Relaxed structures from a DFT study of Se on O's site in ZrO2 (Pca21)

They can include metastable forms and reference structures, such as a clean host or a free molecule. Learned potentials proposed many of the starting structures, and made any amorphous part.

A periodic cell (O127SeZr64, charge +4), relaxed in r2SCAN:
192
Lattice="0 10.1442 10.1948 0 10.1442 -10.1948 -10.5722 10.1442 0" pbc="T T T"
O -1.218 10.42 -8.912
O -3.886 14.993 -8.923
O -6.515 15.439 -8.916
O -7.259 18.181 -8.309
O -1.603 13.037 -8.104
Zr -5.464 14.049 -7.651
Zr -0.17 8.968 -7.611
Zr -2.894 11.242 -7.602
Zr -8.086 16.417 -7.638
Se -10.563 22.546 -7.352
O -4.077 15.058 -6.365
O -6.708 15.404 -6.374
O -1.448 10.308 -6.294
O -9.264 20.015 -6.322
O -8.746 22.499 -5.981
O -0.69 7.961 -5.813
O -3.325 12.366 -5.831
O -5.977 13.037 -5.819
O -0.583 13.053 -5.786
O -8.621 17.357 -5.766
O -3.411 17.465 -5.842
O -5.998 18.075 -5.824
Zr -2.495 8.92 -5.053
Zr -5.128 11.354 -5.071
Zr -7.767 14.035 -5.112
Zr -2.539 14.079 -5.072
Zr -10.417 16.382 -5.1
Zr -5.137 16.404 -5.075
Zr -7.729 19.03 -5.064
Zr -10.356 21.28 -4.94
O -1.223 5.256 -3.838
O -3.845 9.977 -3.806
O -1.199 10.282 -3.754
O -6.489 10.351 -3.794
O -9.158 15.006 -3.83
O -3.851 15.033 -3.816
O -6.508 15.397 -3.813
O -1.205 15.383 -3.825
O -9.124 20.066 -3.771
O -3.86 20.099 -3.807
O -6.493 20.465 -3.795
O -9.127 25.187 -3.789
O -1.89 12.994 -3.361
O -1.92 7.943 -3.25
O -4.558 12.36 -3.271
O -7.227 13.027 -3.266
O -4.571 17.4 -3.254
O -1.916 18.082 -3.293
O -9.808 22.476 -3.31
O -7.201 23.152 -3.33
O -9.872 17.376 -3.224
O -7.203 18.086 -3.242
Zr -0.153 3.888 -2.574
Zr -2.813 6.262 -2.58
Zr -8.078 16.377 -2.571
Zr -0.152 8.925 -2.482
Zr -5.451 8.968 -2.535
Zr -8.076 11.332 -2.548
Zr -2.794 11.342 -2.533
Zr -5.453 14.037 -2.538
Zr -0.141 14.033 -2.548
Zr -2.798 16.411 -2.534
Zr -5.427 19.103 -2.527
Zr -8.05 21.483 -2.512
O -1.398 5.266 -1.326
O -4.072 9.965 -1.26
O -9.333 15.028 -1.297
O -4.065 15.038 -1.272
O -6.705 15.424 -1.264
O -1.41 15.408 -1.28
O -9.343 20.121 -1.252
O -4.049 20.124 -1.256
O -6.683 20.492 -1.255
O -9.343 25.18 -1.257
O -6.724 10.341 -1.233
O -1.436 10.334 -1.247
O -0.719 13.016 -0.762
O -3.356 7.26 -0.717
O -6.023 7.963 -0.709
O -0.716 7.995 -0.666
O -8.703 12.335 -0.7
O -3.362 12.358 -0.736
O -6.021 13.026 -0.732
O -8.649 17.439 -0.716
O -3.349 17.413 -0.713
O -5.989 18.116 -0.692
O -0.714 18.122 -0.723
O -8.629 22.493 -0.726
O -3.321 22.49 -0.698
O -5.989 23.174 -0.74
O -8.611 27.549 -0.688
O -0.709 2.916 -0.63
Zr -10.459 11.249 -0.19
Zr -2.517 3.955 -0.095
Zr -10.377 16.452 -0.12
Zr -5.14 6.249 -0.043
Zr -7.767 8.958 0.032
Zr -2.507 8.988 0.017
Zr -5.107 11.341 -0.01
Zr -7.762 14.028 -0.037
Zr -2.474 14.053 -0.002
Zr -5.128 16.399 0.003
Zr -7.75 19.147 -0.011
Zr -2.486 19.088 0.002
Zr -10.42 21.48 0.01
Zr -5.113 21.489 0
Zr -7.772 24.186 0.016
Zr -10.4 26.561 -0.009
O -1.418 5.477 1.135
O -9.146 15.08 1.225
O -3.856 9.983 1.29
O -9.169 10.276 1.299
O -6.441 10.314 1.303
O -1.214 10.352 1.29
O -3.862 15.037 1.274
O -6.513 15.388 1.289
O -1.213 15.437 1.274
O -9.166 20.061 1.293
O -3.886 20.076 1.288
O -6.505 20.504 1.289
O -9.148 25.21 1.288
O -4.639 7.266 1.779
O -4.604 12.35 1.818
O -7.338 13 1.793
O -1.931 13.043 1.813
O -4.596 17.404 1.838
O -7.258 18.136 1.826
O -1.938 18.145 1.846
O -9.842 22.498 1.811
O -4.463 22.519 1.817
O -7.186 23.169 1.824
O -9.838 27.646 1.798
O -1.997 8.044 1.909
O -10.001 17.222 1.969
Zr -0.192 4.695 2.499
Zr -2.941 6.359 2.526
Zr -2.796 11.352 2.549
Zr -5.452 14.037 2.546
Zr -0.161 14.048 2.543
Zr -2.811 16.405 2.538
Zr -5.464 19.107 2.547
Zr -5.4 8.96 2.572
Zr -0.177 8.971 2.566
Zr -7.851 11.239 2.613
Zr -8.022 16.462 2.581
Zr -8.101 21.469 2.552
O -4.053 9.983 3.838
O -1.415 10.357 3.819
O -4.09 15.029 3.816
O -6.719 15.392 3.841
O -1.433 15.413 3.816
O -9.354 20.124 3.825
O -4.072 20.119 3.832
O -6.7 20.497 3.838
O -9.357 25.181 3.816
O -1.476 5.439 3.86
O -6.635 10.287 3.883
O -9.334 15.155 3.89
O -6.087 12.958 4.309
O -0.683 8.031 4.448
O -3.37 12.357 4.378
O -0.709 13.039 4.38
O -3.347 17.399 4.38
O -8.618 17.464 4.399
O -5.998 18.097 4.35
O -8.637 22.486 4.382
Zr -2.485 8.992 5.083
Zr -5.102 11.335 5.123
Zr -2.479 14.048 5.089
Zr -7.777 14.056 5.106
Zr -5.126 16.411 5.093
Zr -7.753 19.148 5.107
Zr -10.412 21.482 5.093
Zr -10.388 16.519 5.212
O -1.24 10.352 6.371
O -3.875 15.033 6.365
O -6.509 15.396 6.365
O -9.149 20.108 6.378
O -4.569 12.34 6.927
O -4.576 17.421 6.918
O -7.207 18.108 6.926
O -1.937 13.047 6.951
O -9.84 17.409 6.993
O -9.888 22.441 6.98
Zr -0.182 8.968 7.607
Zr -2.815 11.343 7.626
Zr -5.455 14.032 7.627
Zr -8.055 16.411 7.673
O -1.415 10.33 8.895
O -4.037 15.018 8.903
O -6.686 15.396 8.921
O -9.343 20.045 8.911

A periodic cell (O127SeZr64, charge -2), relaxed in r2SCAN:
192
Lattice="0 10.1442 10.1948 0 10.1442 -10.1948 -10.5722 10.1442 0" pbc="T T T"
O -1.245 10.278 -9.022
O -9.082 20.072 -8.971
O -3.91 15.041 -8.94
O -6.508 15.428 -8.927
O -7.193 18.107 -8.356
O -2.068 13.224 -8.304
Zr -0.125 9.007 -7.68
Zr -2.772 11.392 -7.681
Zr -5.441 14.047 -7.665
Zr -8.077 16.407 -7.656
O -1.405 10.337 -6.406
O -4.086 15.049 -6.371
O -6.705 15.392 -6.383
O -9.239 19.983 -6.371
O -1.534 15.505 -6.263
O -0.686 7.966 -5.857
O -3.317 12.327 -5.814
O -5.977 13.026 -5.826
O -8.599 17.351 -5.788
O -3.387 17.456 -5.846
O -5.99 18.059 -5.847
O -0.681 13.182 -5.558
O -8.456 22.33 -5.623
Zr -10.34 21.537 -5.164
Zr -2.455 8.981 -5.141
Zr -5.098 11.326 -5.12
Zr -7.756 14.028 -5.124
Zr -10.408 16.407 -5.127
Zr -5.118 16.399 -5.089
Zr -7.753 19.074 -5.08
Zr -2.492 14.02 -5.037
O -1.205 10.37 -3.861
O -1.209 5.26 -3.835
O -3.85 9.95 -3.836
O -6.484 10.342 -3.816
O -9.16 14.99 -3.848
O -3.875 15.041 -3.801
O -6.499 15.379 -3.838
O -1.224 15.437 -3.778
O -9.145 20.082 -3.814
O -3.856 20.107 -3.806
O -6.491 20.466 -3.784
O -9.124 25.176 -3.78
O -1.926 7.965 -3.325
O -4.573 12.331 -3.28
O -7.221 13.022 -3.282
O -9.867 17.398 -3.316
O -4.579 17.407 -3.258
O -7.192 18.061 -3.3
O -1.955 18.109 -3.263
O -1.982 13.072 -3.162
O -9.867 22.459 -3.235
O -7.193 23.175 -3.192
Zr -0.168 3.87 -2.574
Zr -2.775 6.272 -2.562
Zr -5.425 8.955 -2.562
Zr -0.151 8.987 -2.6
Zr -8.069 11.319 -2.57
Zr -2.788 11.316 -2.563
Zr -0.152 14.037 -2.568
Zr -8.085 16.361 -2.619
Zr -5.448 14.021 -2.549
Zr -2.795 16.395 -2.543
Zr -5.474 19.091 -2.505
Zr -8.091 21.45 -2.536
O -1.405 5.229 -1.302
O -4.045 9.95 -1.275
O -6.689 10.339 -1.263
O -1.421 10.341 -1.286
O -9.337 14.991 -1.296
O -4.069 15.006 -1.266
O -6.721 15.379 -1.29
O -9.389 20.09 -1.256
O -4.08 20.102 -1.264
O -9.354 25.179 -1.263
O -1.419 15.413 -1.249
O -6.752 20.438 -1.228
O -8.617 17.398 -0.907
O -0.731 2.836 -0.751
O -0.751 7.936 -0.828
O -3.334 7.258 -0.72
O -5.966 7.95 -0.737
O -8.648 12.308 -0.73
O -3.343 12.321 -0.711
O -6.008 13.013 -0.728
O -0.688 13.044 -0.695
O -3.355 17.38 -0.714
O -6.007 18.078 -0.684
O -0.694 18.096 -0.746
O -8.623 22.486 -0.719
O -3.344 22.471 -0.701
O -5.968 23.181 -0.69
O -8.608 27.524 -0.696
Zr -10.427 11.23 -0.179
Zr -10.365 16.441 -0.114
Zr -2.475 3.89 0.004
Zr -5.119 6.235 -0.04
Zr -7.733 8.937 -0.021
Zr -2.446 8.966 -0.011
Zr -5.088 11.335 -0.008
Zr -7.778 14.025 0.01
Zr -2.461 14.029 -0.012
Zr -5.138 16.374 0.003
Zr -2.495 19.088 -0.012
Zr -5.15 21.448 0.012
Zr -10.392 21.475 0.014
Zr -7.77 24.18 -0.011
Zr -10.407 26.55 -0.002
Zr -7.852 18.997 0.111
O -1.295 5.48 1.22
O -6.512 15.354 1.25
O -3.818 9.954 1.276
O -6.421 10.287 1.288
O -1.174 10.305 1.272
O -3.85 15.022 1.277
O -9.21 15.107 1.264
O -1.209 15.406 1.279
O -3.844 20.109 1.275
O -9.086 20.232 1.275
O -6.478 20.459 1.305
O -9.138 25.186 1.274
O -9.625 17.738 1.385
O -4.567 7.267 1.782
O -4.564 12.329 1.826
O -7.203 12.981 1.817
O -1.924 13.028 1.828
O -4.56 17.395 1.819
O -1.912 18.09 1.808
O -9.849 22.515 1.844
O -7.215 23.196 1.823
O -9.851 27.56 1.838
O -1.921 7.991 1.88
O -7.172 18.093 1.901
O -4.599 22.457 1.851
Se -10.117 12.221 2.19
Zr -2.867 6.291 2.528
Zr -2.771 11.325 2.536
Zr -0.147 14.043 2.542
Zr -5.44 14.053 2.536
Zr -2.787 16.405 2.532
Zr -5.415 19.099 2.55
Zr -8.058 21.491 2.55
Zr -5.384 8.931 2.563
Zr -0.135 8.865 2.596
Zr -7.861 11.215 2.595
Zr -8.224 16.425 2.629
Zr -0.236 4.394 2.666
O -4.024 9.966 3.826
O -1.393 10.372 3.817
O -4.035 15.017 3.82
O -6.647 15.42 3.82
O -1.413 15.413 3.819
O -9.317 20.097 3.808
O -4.027 20.125 3.808
O -6.672 20.495 3.835
O -9.341 25.167 3.81
O -6.592 10.271 3.887
O -9.201 14.867 3.949
O -3.321 12.323 4.387
O -5.948 13.007 4.356
O -0.683 13.046 4.391
O -8.6 17.433 4.418
O -3.336 17.413 4.353
O -5.938 18.136 4.42
O -8.625 22.471 4.391
O -0.689 8.051 4.479
Zr -2.469 8.988 5.089
Zr -5.084 11.32 5.119
Zr -7.704 14.008 5.129
Zr -2.468 14.04 5.081
Zr -10.368 16.407 5.066
Zr -5.107 16.394 5.076
Zr -7.727 19.131 5.097
Zr -10.4 21.459 5.07
O -9.134 20.109 6.341
O -1.221 10.354 6.358
O -3.84 15.037 6.369
O -6.479 15.401 6.381
O -4.565 12.339 6.932
O -1.94 13.028 6.915
O -9.819 17.423 6.933
O -4.562 17.396 6.936
O -7.201 18.112 6.941
O -9.871 22.441 6.95
Zr -0.172 8.93 7.582
Zr -2.809 11.337 7.642
Zr -8.085 16.403 7.642
Zr -5.433 14.034 7.656
O -1.434 10.294 8.867
O -4.043 15.029 8.913
O -6.694 15.4 8.919
O -9.316 20.03 8.852

A periodic cell (O127SeZr64, charge -4), relaxed in r2SCAN:
192
Lattice="0 10.1442 10.1948 0 10.1442 -10.1948 -10.5722 10.1442 0" pbc="T T T"
O -1.278 10.253 -9.012
O -3.939 15.027 -8.92
O -6.522 15.408 -8.908
O -9.08 20.052 -8.94
O -2.096 13.227 -8.27
O -7.199 18.076 -8.315
Zr -0.136 8.997 -7.685
Zr -2.773 11.378 -7.686
Zr -5.49 14.022 -7.625
Zr -8.095 16.372 -7.615
O -1.414 10.329 -6.4
O -4.119 15.035 -6.356
O -9.262 19.983 -6.361
O -6.773 15.329 -6.34
O -1.558 15.495 -6.249
O -0.699 7.959 -5.844
O -3.331 12.311 -5.811
O -6.013 12.991 -5.798
O -8.624 17.355 -5.789
O -3.408 17.443 -5.839
O -6.005 18.037 -5.831
O -0.693 13.176 -5.558
O -8.471 22.329 -5.622
Zr -10.353 21.531 -5.17
Zr -2.46 8.966 -5.143
Zr -5.124 11.3 -5.117
Zr -10.426 16.385 -5.088
Zr -5.161 16.361 -5.07
Zr -7.775 19.059 -5.082
Zr -7.868 13.895 -4.999
Zr -2.512 13.999 -5.032
O -1.217 10.361 -3.862
O -1.205 5.204 -3.82
O -3.858 9.932 -3.832
O -6.498 10.302 -3.847
O -3.872 15.035 -3.794
O -9.127 15.104 -3.833
O -6.49 15.35 -3.804
O -1.228 15.428 -3.774
O -9.155 20.085 -3.821
O -3.871 20.085 -3.799
O -6.5 20.462 -3.783
O -9.133 25.175 -3.765
O -1.936 7.941 -3.326
O -4.57 12.311 -3.282
O -9.871 17.426 -3.301
O -4.59 17.396 -3.252
O -7.199 18.062 -3.302
O -1.953 18.118 -3.267
O -7.19 12.998 -3.208
O -1.989 13.058 -3.168
O -9.877 22.454 -3.241
O -7.2 23.163 -3.199
Zr -2.771 6.243 -2.558
Zr -5.448 8.964 -2.567
Zr -0.163 8.978 -2.602
Zr -2.799 11.3 -2.568
Zr -0.161 14.03 -2.568
Zr -8.071 16.363 -2.604
Zr -0.155 3.715 -2.488
Zr -8.257 11.329 -2.493
Zr -5.451 13.993 -2.532
Zr -2.791 16.404 -2.547
Zr -5.482 19.085 -2.506
Zr -8.101 21.44 -2.541
O -1.406 5.234 -1.289
O -4.04 9.923 -1.275
O -6.664 10.344 -1.264
O -1.435 10.326 -1.29
O -9.327 14.966 -1.283
O -4.064 14.997 -1.261
O -6.713 15.379 -1.268
O -1.426 15.403 -1.253
O -9.397 20.077 -1.275
O -4.106 20.091 -1.257
O -1.491 20.367 -1.312
O -9.37 25.152 -1.253
O -6.77 20.42 -1.234
O -8.635 17.379 -0.891
O -0.756 7.929 -0.816
O -0.76 2.875 -0.663
O -3.339 7.23 -0.71
O -5.966 7.927 -0.741
O -8.628 12.314 -0.684
O -3.36 12.306 -0.723
O -5.988 13.03 -0.672
O -0.709 13.025 -0.719
O -3.37 17.362 -0.716
O -6.02 18.057 -0.693
O -0.706 18.07 -0.72
O -8.633 22.474 -0.736
O -3.347 22.452 -0.686
O -5.978 23.161 -0.715
O -8.579 27.449 -0.643
Zr -10.404 11.189 -0.239
Zr -10.383 16.408 -0.118
Zr -2.487 3.889 0.024
Zr -5.13 6.213 -0.03
Zr -7.714 8.916 -0.006
Zr -2.46 8.946 -0.011
Zr -5.108 11.31 -0.018
Zr -7.776 14.031 0.036
Zr -2.474 14.017 -0.028
Zr -5.146 16.354 -0.001
Zr -2.511 19.061 0.014
Zr -5.156 21.445 0.013
Zr -10.412 21.456 -0.006
Zr -7.783 24.172 -0.018
Zr -10.407 26.551 0.01
Zr -7.86 18.975 0.097
O -1.311 5.466 1.24
O -9.109 20.201 1.238
O -3.832 9.941 1.278
O -6.433 10.269 1.299
O -1.188 10.282 1.257
O -3.865 15.002 1.28
O -9.228 15.098 1.284
O -6.521 15.35 1.269
O -1.223 15.386 1.278
O -3.866 20.094 1.281
O -6.482 20.421 1.28
O -9.141 25.155 1.295
O -9.641 17.711 1.389
O -4.581 7.259 1.783
O -4.586 12.309 1.843
O -1.945 13.004 1.787
O -4.57 17.379 1.817
O -1.927 18.064 1.832
O -9.867 22.5 1.779
O -7.2 23.15 1.758
O -1.944 7.968 1.885
O -7.22 12.978 1.853
O -7.188 18.076 1.895
O -4.616 22.442 1.862
O -9.871 27.54 1.856
Se -10.143 12.211 2.164
Zr -2.896 6.273 2.542
Zr -2.785 11.317 2.533
Zr -5.452 14.034 2.546
Zr -0.155 14.022 2.529
Zr -2.8 16.379 2.54
Zr -5.425 19.083 2.548
Zr -8.058 21.455 2.477
Zr -0.158 8.828 2.588
Zr -5.402 8.911 2.578
Zr -7.895 11.202 2.597
Zr -8.246 16.42 2.642
Zr -0.251 4.376 2.686
O -4.045 9.955 3.834
O -1.416 10.332 3.785
O -4.051 15.002 3.83
O -6.665 15.409 3.832
O -1.439 15.4 3.827
O -9.316 20.06 3.775
O -4.037 20.102 3.81
O -6.687 20.472 3.807
O -9.408 25.146 3.842
O -6.614 10.258 3.892
O -9.222 14.865 3.969
O -8.631 22.458 4.189
O -0.753 12.992 4.289
O -3.339 12.31 4.392
O -5.959 13.002 4.377
O -8.606 17.425 4.435
O -3.354 17.4 4.356
O -5.961 18.116 4.414
O -0.702 8.041 4.481
Zr -10.388 21.455 4.981
Zr -2.479 8.976 5.089
Zr -5.094 11.312 5.121
Zr -7.719 14.007 5.137
Zr -2.459 14.026 5.09
Zr -10.376 16.413 5.091
Zr -5.118 16.387 5.09
Zr -7.74 19.139 5.106
O -1.24 10.4 6.324
O -9.205 20.125 6.328
O -3.844 15.015 6.377
O -6.488 15.392 6.388
O -9.628 22.751 6.47
O -4.559 12.326 6.936
O -1.911 12.986 6.922
O -4.571 17.384 6.939
O -7.212 18.101 6.94
O -9.827 17.438 6.956
Zr -0.17 9.017 7.595
Zr -2.808 11.306 7.649
Zr -5.441 14.023 7.654
Zr -8.112 16.414 7.663
O -4.052 15.011 8.917
O -6.695 15.381 8.923
O -9.218 19.839 8.93

A periodic cell (O127SeZr64, charge -3, atomic moments summing to 0.8 μB), relaxed in r2SCAN:
192
Lattice="0 10.1442 10.1948 0 10.1442 -10.1948 -10.5722 10.1442 0" pbc="T T T"
O -1.24 10.277 -9.019
O -9.085 20.075 -8.968
O -3.928 15.024 -8.941
O -6.517 15.432 -8.925
O -7.197 18.112 -8.351
O -2.09 13.219 -8.296
Zr -0.122 9.014 -7.677
Zr -2.773 11.396 -7.679
Zr -5.445 14.047 -7.667
Zr -8.077 16.41 -7.654
O -1.396 10.349 -6.401
O -4.105 15.044 -6.363
O -6.711 15.391 -6.38
O -9.24 19.988 -6.365
O -1.592 15.57 -6.202
O -0.685 7.971 -5.855
O -3.318 12.33 -5.81
O -5.98 13.023 -5.821
O -8.603 17.355 -5.788
O -3.417 17.476 -5.83
O -6.004 18.061 -5.848
O -8.45 22.332 -5.621
O -0.676 13.207 -5.549
Zr -10.336 21.553 -5.161
Zr -2.447 8.988 -5.136
Zr -5.097 11.326 -5.117
Zr -7.755 14.026 -5.121
Zr -10.407 16.411 -5.125
Zr -5.122 16.408 -5.085
Zr -7.754 19.079 -5.078
Zr -2.497 14.027 -5.026
O -1.202 10.37 -3.857
O -1.207 5.259 -3.833
O -3.849 9.949 -3.831
O -6.481 10.343 -3.81
O -9.159 14.991 -3.848
O -3.879 15.044 -3.795
O -6.5 15.377 -3.832
O -9.145 20.082 -3.81
O -3.855 20.106 -3.801
O -6.49 20.466 -3.783
O -9.123 25.152 -3.78
O -1.226 15.424 -3.748
O -1.924 7.963 -3.325
O -4.571 12.331 -3.276
O -7.22 13.02 -3.278
O -9.866 17.398 -3.318
O -7.192 18.059 -3.302
O -1.982 13.063 -3.153
O -4.583 17.404 -3.243
O -1.961 18.109 -3.247
O -9.868 22.453 -3.231
O -7.186 23.169 -3.183
Zr -0.167 3.863 -2.577
Zr -2.77 6.271 -2.554
Zr -5.424 8.953 -2.557
Zr -0.151 8.984 -2.592
Zr -8.068 11.316 -2.57
Zr -2.785 11.309 -2.556
Zr -0.15 14.032 -2.562
Zr -8.084 16.362 -2.616
Zr -5.452 14.018 -2.542
Zr -2.792 16.391 -2.537
Zr -5.478 19.09 -2.5
Zr -8.091 21.449 -2.529
O -1.397 5.216 -1.302
O -4.046 9.948 -1.27
O -6.691 10.335 -1.26
O -1.422 10.334 -1.278
O -9.337 14.982 -1.301
O -4.068 15.002 -1.26
O -6.723 15.377 -1.284
O -9.391 20.089 -1.254
O -4.08 20.098 -1.261
O -9.354 25.178 -1.258
O -1.419 15.409 -1.235
O -6.751 20.438 -1.225
O -8.619 17.399 -0.914
O -0.735 2.817 -0.77
O -0.749 7.926 -0.824
O -3.333 7.259 -0.72
O -5.967 7.949 -0.734
O -8.643 12.303 -0.731
O -3.34 12.318 -0.707
O -6.005 13.008 -0.727
O -0.687 13.04 -0.685
O -3.35 17.375 -0.703
O -6.006 18.075 -0.682
O -0.69 18.093 -0.739
O -8.624 22.489 -0.72
O -3.346 22.471 -0.699
O -5.967 23.182 -0.682
O -8.604 27.518 -0.689
Zr -10.427 11.223 -0.18
Zr -10.365 16.421 -0.101
Zr -2.458 3.885 0.026
Zr -5.113 6.232 -0.032
Zr -7.733 8.934 -0.017
Zr -2.433 8.955 0.009
Zr -5.088 11.33 -0.003
Zr -7.784 14.024 0.021
Zr -2.459 14.022 -0.003
Zr -5.136 16.374 0.005
Zr -2.491 19.086 -0.008
Zr -5.15 21.446 0.017
Zr -10.391 21.465 0.024
Zr -7.771 24.181 -0.01
Zr -10.405 26.549 0.004
Zr -7.857 18.985 0.123
O -1.318 5.531 1.216
O -9.194 15.125 1.25
O -3.821 9.952 1.278
O -6.423 10.285 1.292
O -1.173 10.311 1.28
O -3.845 15.024 1.281
O -6.5 15.349 1.253
O -1.206 15.406 1.287
O -3.842 20.105 1.277
O -9.072 20.242 1.27
O -6.475 20.457 1.308
O -9.139 25.186 1.278
O -9.595 17.751 1.375
O -4.575 7.262 1.783
O -4.553 12.328 1.825
O -7.188 12.98 1.821
O -1.923 13.029 1.838
O -4.552 17.395 1.824
O -1.908 18.093 1.815
O -9.846 22.518 1.846
O -7.22 23.199 1.824
O -9.852 27.563 1.843
O -1.928 8.007 1.903
O -7.151 18.091 1.898
O -4.614 22.445 1.861
Se -10.111 12.263 2.176
Zr -2.861 6.266 2.542
Zr -2.761 11.312 2.539
Zr -0.144 14.042 2.546
Zr -5.428 14.051 2.539
Zr -2.78 16.406 2.534
Zr -0.136 8.82 2.63
Zr -5.377 8.926 2.566
Zr -7.875 11.221 2.599
Zr -8.215 16.418 2.625
Zr -5.411 19.102 2.554
Zr -8.057 21.488 2.553
Zr -0.252 4.424 2.711
O -4.024 9.969 3.828
O -1.39 10.368 3.827
O -4.017 15.015 3.823
O -6.607 15.44 3.824
O -1.406 15.417 3.823
O -9.313 20.11 3.804
O -4.02 20.124 3.815
O -6.668 20.497 3.837
O -9.34 25.169 3.813
O -6.592 10.276 3.888
O -9.117 14.874 3.917
O -3.316 12.322 4.39
O -5.937 13.01 4.36
O -0.678 13.046 4.393
O -3.329 17.417 4.355
O -8.611 17.459 4.393
O -5.931 18.141 4.429
O -8.625 22.475 4.393
O -0.678 8.055 4.508
Zr -10.374 16.359 5.039
Zr -2.466 8.979 5.094
Zr -5.078 11.319 5.12
Zr -7.687 14.018 5.126
Zr -2.463 14.038 5.081
Zr -5.094 16.397 5.079
Zr -7.729 19.13 5.094
Zr -10.4 21.451 5.069
O -9.133 20.101 6.343
O -1.218 10.353 6.367
O -3.835 15.037 6.373
O -6.473 15.401 6.384
O -4.562 12.339 6.935
O -1.939 13.024 6.909
O -9.82 17.404 6.948
O -4.559 17.396 6.944
O -7.202 18.107 6.94
O -9.866 22.436 6.947
Zr -0.17 8.916 7.578
Zr -2.803 11.337 7.649
Zr -8.092 16.395 7.639
Zr -5.429 14.033 7.664
O -1.435 10.282 8.87
O -4.037 15.03 8.915
O -6.693 15.398 8.922
O -9.313 20.021 8.853
